Relaxed structures: Y3MnAl3Ge2

Films of Y3MnAl3Ge2 with (10-10) faces were cut to different thicknesses. Each has the bulk's composition, and bare surfaces. Indices refer to the conventional cell of the ordered crystal (P-62m). The in-plane lattice was held at the bulk's, and all atoms relaxed.

Y3MnAl3Ge2 (P-62m), spin-polarized, not the ground state, relaxed in r2SCAN:
{"group": "P-62m", "cell": {"a": 6.952, "c": 4.241}, "sites": [["Al", "3g", 0, 0.7681, 0.5], ["Ge", "2d", "1/3", "2/3", 0.5], ["Mn", "1a", 0, 0, 0], ["Y", "3f", 0, 0.4148, 0]]}

The (10-10) surface of Y3MnAl3Ge2 (P-62m), 6.0 Å film, spin-polarized, not the ground state, relaxed in r2SCAN:
9
Lattice="6.9531 0 0 0 4.2398 0 0 0 17.9008" pbc="T T F"
Y 1.984 0 6.513
Ge 0.063 2.12 6.881
Al 4.342 2.12 7.564
Mn 3.446 0 8.95
Y 6.357 0 8.95
Al 1.756 2.12 8.95
Al 4.342 2.12 10.336
Ge 0.063 2.12 11.02
Y 1.984 0 11.388

The (10-10) surface of Y3MnAl3Ge2 (P-62m), 6.0 Å film, spin-polarized, not the ground state, relaxed in PBEsol:
9
Lattice="6.8903 0 0 0 4.171 0 0 0 17.9008" pbc="T T F"
Y 1.996 0 6.554
Ge 0.053 2.086 6.889
Al 4.303 2.086 7.598
Mn 3.393 0 8.95
Y 6.281 0 8.95
Al 1.738 2.086 8.95
Al 4.303 2.086 10.303
Ge 0.053 2.086 11.012
Y 1.996 0 11.347

The (10-10) surface of Y3MnAl3Ge2 (P-62m), 11.9 Å film, spin-polarized, not the ground state, relaxed in r2SCAN:
18
Lattice="6.9531 0 0 0 4.2398 0 0 0 23.8687" pbc="T T F"
Y 2.04 0 6.5
Ge 0.088 2.12 6.861
Al 4.333 2.12 7.551
Y 6.347 0 8.828
Al 1.815 2.12 8.907
Mn 3.459 0 8.982
Al 4.271 2.12 10.327
Ge 6.941 2.12 10.915
Y 1.995 0 11.457
Y 5.472 0 12.412
Ge 3.464 2.12 12.953
Al 0.794 2.12 13.542
Mn 6.936 0 14.886
Y 2.87 0 15.041
Al 5.291 2.12 14.961
Al 0.856 2.12 16.317
Ge 3.565 2.12 17.008
Y 5.517 0 17.368

The (10-10) surface of Y3MnAl3Ge2 (P-62m), 11.9 Å film, spin-polarized, not the ground state, relaxed in PBEsol:
18
Lattice="6.8903 0 0 0 4.171 0 0 0 23.8687" pbc="T T F"
Y 2.031 0 6.578
Ge 0.072 2.086 6.908
Al 4.29 2.086 7.619
Y 6.272 0 8.865
Al 1.803 2.086 8.931
Mn 3.427 0 9.014
Al 4.232 2.086 10.353
Ge 6.88 2.086 10.928
Y 1.999 0 11.431
Y 5.444 0 12.437
Ge 3.435 2.086 12.941
Al 0.787 2.086 13.516
Mn 6.872 0 14.855
Al 5.248 2.086 14.937
Y 2.827 0 15.004
Al 0.845 2.086 16.25
Ge 3.517 2.086 16.961
Y 5.476 0 17.291

The (10-10) surface of Y3MnAl3Ge2 (P-62m), 17.9 Å film, spin-polarized, not the ground state, relaxed in r2SCAN:
27
Lattice="6.9531 0 0 0 4.2398 0 0 0 29.8366" pbc="T T F"
Y 2.054 0 6.481
Ge 0.102 2.12 6.839
Al 4.347 2.12 7.522
Y 6.358 0 8.805
Al 1.832 2.12 8.881
Mn 3.476 0 8.956
Al 4.285 2.12 10.286
Ge 6.947 2.12 10.9
Y 2.013 0 11.403
Y 5.48 0 12.395
Ge 3.458 2.12 12.92
Al 0.77 2.12 13.511
Y 2.862 0 14.918
Mn 6.923 0 14.918
Al 5.313 2.12 14.918
Al 0.77 2.12 16.326
Ge 3.458 2.12 16.917
Y 5.48 0 17.442
Y 2.013 0 18.433
Ge 6.947 2.12 18.936
Al 4.285 2.12 19.55
Mn 3.476 0 20.88
Y 6.358 0 21.032
Al 1.832 2.12 20.956
Al 4.347 2.12 22.314
Ge 0.102 2.12 22.997
Y 2.054 0 23.356

The (10-10) surface of Y3MnAl3Ge2 (P-62m), 17.9 Å film, spin-polarized, not the ground state, relaxed in PBEsol:
27
Lattice="6.8903 0 0 0 4.171 0 0 0 29.8366" pbc="T T F"
Y 2.043 0 6.586
Ge 0.083 2.086 6.908
Al 4.3 2.086 7.616
Y 6.279 0 8.864
Al 1.814 2.086 8.934
Mn 3.442 0 9.018
Al 4.244 2.086 10.34
Ge 6.886 2.086 10.934
Y 2.007 0 11.414
Y 5.455 0 12.443
Ge 3.428 2.086 12.936
Al 0.77 2.086 13.532
Y 2.82 0 14.918
Mn 6.861 0 14.918
Al 5.279 2.086 14.918
Al 0.77 2.086 16.305
Ge 3.428 2.086 16.9
Y 5.455 0 17.394
Y 2.007 0 18.423
Ge 6.886 2.086 18.903
Al 4.244 2.086 19.496
Mn 3.442 0 20.819
Al 1.814 2.086 20.902
Y 6.279 0 20.973
Al 4.3 2.086 22.221
Ge 0.083 2.086 22.928
Y 2.043 0 23.251
